Relaxed structures: PuBr3

In PuBr3, a fraction x of the Pu atoms was replaced by La. Every composition used one cell of 16 atoms with 4 of these sites, and the atoms and the lattice relaxed.

LaBr3 (P63/m), relaxed in PBEsol (VASP):
{"group": "P6_3/m", "cell": {"a": 7.92, "c": 4.45}, "sites": [["Br", "6h", 0.0858, 0.3857, 0.25], ["La", "2d", "1/3", "2/3", 0.75]]}
